Relaxed structures: Ti2CrCN2

The amount of V in Ti2CrCN2 was varied, by putting it in place of one Cr atom in cells of 54 and 30 atoms. In each cell the atoms and the lattice relaxed.

V substituting for Cr in Ti2CrCN2 (I4mm), 11.1% V, spin-polarized, not the ground state, relaxed in r2SCAN (doubtful):
{"group": "I4mm", "cell": {"a": 8.999, "c": 12.645}, "sites": [["C", "2a", 0, 0, 0.5006], ["C", "8c", 0.1667, 0.1667, 0.9997], ["C", "8d", 0, 0.3329, 0.4995], ["Cr", "8c", 0.1682, 0.1682, 0.8356], ["Cr", "8d", 0, 0.3313, 0.3354], ["N", "2a", 0, 0, 0.1681], ["N", "2a", 0, 0, 0.8325], ["N", "8c", 0.1667, 0.1667, 0.6689], ["N", "8c", 0.1687, 0.1687, 0.3324], ["N", "8d", 0, 0.3331, 0.169], ["N", "8d", 0, 0.3339, 0.8323], ["Ti", "2a", 0, 0, 0.6685], ["Ti", "2a", 0, 0, 0.9952], ["Ti", "8c", 0.167, 0.167, 0.4961], ["Ti", "8c", 0.1671, 0.1671, 0.1667], ["Ti", "8d", 0, 0.3333, 0.9959], ["Ti", "8d", 0, 0.3338, 0.6684], ["V", "2a", 0, 0, 0.3351]]}

V substituting for Cr in Ti2CrCN2 (I4mm), 11.1% V, spin-polarized, not the ground state, relaxed in PBEsol (doubtful):
{"group": "I4mm", "cell": {"a": 8.911, "c": 12.507}, "sites": [["C", "2a", 0, 0, 0.4986], ["C", "8c", 0.1667, 0.1667, 0.9983], ["C", "8d", 0, 0.333, 0.4986], ["Cr", "8c", 0.169, 0.169, 0.8365], ["Cr", "8d", 0, 0.3297, 0.3365], ["N", "2a", 0, 0, 0.1685], ["N", "2a", 0, 0, 0.8323], ["N", "8c", 0.1666, 0.1666, 0.6694], ["N", "8c", 0.1674, 0.1674, 0.3322], ["N", "8d", 0, 0.333, 0.1693], ["N", "8d", 0, 0.3342, 0.8321], ["Ti", "2a", 0, 0, 0.6695], ["Ti", "2a", 0, 0, 0.9951], ["Ti", "8c", 0.1672, 0.1672, 0.4964], ["Ti", "8c", 0.1672, 0.1672, 0.1667], ["Ti", "8d", 0, 0.3336, 0.9951], ["Ti", "8d", 0, 0.3339, 0.669], ["V", "2a", 0, 0, 0.3357]]}

V substituting for Cr in Ti2CrCN2 (I4mm), 20% V, spin-polarized, not the ground state, relaxed in r2SCAN (doubtful):
{"group": "I4", "cell": {"a": 6.705, "c": 12.65}, "sites": [["C", "2a", 0, 0, 0.2331], ["C", "8c", 0.1005, 0.3001, 0.7334], ["Cr", "8c", 0.1009, 0.3019, 0.8976], ["N", "2a", 0, 0, 0.5648], ["N", "2a", 0, 0, 0.9008], ["N", "8c", 0.1007, 0.3003, 0.0643], ["N", "8c", 0.1018, 0.3043, 0.401], ["Ti", "2a", 0, 0, 0.0641], ["Ti", "2a", 0, 0, 0.7373], ["Ti", "8c", 0.1, 0.3006, 0.2377], ["Ti", "8c", 0.1016, 0.3017, 0.5661], ["V", "2a", 0, 0, 0.3987]]}

V substituting for Cr in Ti2CrCN2 (I4mm), 20% V, spin-polarized, not the ground state, relaxed in PBEsol (doubtful):
{"group": "I4", "cell": {"a": 6.637, "c": 12.521}, "sites": [["C", "2a", 0, 0, 0.235], ["C", "8c", 0.1006, 0.3001, 0.7347], ["Cr", "8c", 0.1019, 0.3034, 0.8962], ["N", "2a", 0, 0, 0.5643], ["N", "2a", 0, 0, 0.9008], ["N", "8c", 0.1008, 0.3001, 0.064], ["N", "8c", 0.1021, 0.3022, 0.4012], ["Ti", "2a", 0, 0, 0.0637], ["Ti", "2a", 0, 0, 0.7379], ["Ti", "8c", 0.1, 0.3007, 0.2376], ["Ti", "8c", 0.1011, 0.3017, 0.5663], ["V", "2a", 0, 0, 0.3979]]}
